Computed properties of Cd2ScAl3O8 (R-3m)

This crystal was derived from Zn2GaAl3O8 (R-3m; itself made from ZnAl2O4 by substitution) by replacing Ga by Sc, then replacing Zn by Cd.

Method
Structure relaxed by PBEsol in the program VASP. Relaxed separately: the machine-learned potential MACE-MPA-0.

Computing times, on virtual CPUs of a shared server
Method | k-points | One run
PBEsol (VASP) | 7×7×7 | 3.7 min on 2 CPUs
MACE-MPA-0 | n/a | 1.1 s on 1 CPU
One run is the wall time to compute the 14-atom cell from scratch, at fixed geometry with those k-points, plus any analysis of its bands, orbitals and charges, which differs between methods.

In PBEsol, the valence edge lies off the points of symmetry and was only roughly located, which at times puts the hole mass 10% or more off.

Properties
Band gap (eV): PBEsol gives 2.44
Formation energy (eV/atom): PBEsol gives −2.620, MACE-MPA-0 gives −2.651
Volume per atom (Å³): PBEsol gives 11.08, MACE-MPA-0 gives 11.38
Bulk modulus (GPa): MACE-MPA-0 gives 160
Harmonic-mean electron mass (m_e): PBEsol gives 0.313
Harmonic-mean hole mass (m_e): PBEsol gives 1.17

In PBEsol the gap is nearly direct; the valence edge is mainly O p; the conduction edge is mainly O s and Cd s.

Stability
At 0 K, MACE-MPA-0 finds no imaginary vibration at the zone centre.

Structure
The crystal is trigonal (R-3m). Its primitive cell in POSCAR format:
Cd2ScAl3O8
1.0
2.9701 1.7148 5.0754
-2.9701 1.7148 5.0754
0 -3.4296 5.0754
O Al Cd Sc
8 3 2 1
Direct
0.6929 0.2576 0.2576
0.7305 0.7305 0.7305
0.7424 0.7424 0.3071
0.7424 0.3071 0.7424
0.2576 0.2576 0.6929
0.2576 0.6929 0.2576
0.3071 0.7424 0.7424
0.2695 0.2695 0.2695
0.5 0.5 0
0.5 0 0.5
0 0.5 0.5
0.1282 0.1282 0.1282
0.8718 0.8718 0.8718
0.5 0.5 0.5

Sc has 6 O at 2.10 Å; Al has 6 O at 1.93 to 1.97 Å; Cd has 4 O at 2.13 to 2.15 Å.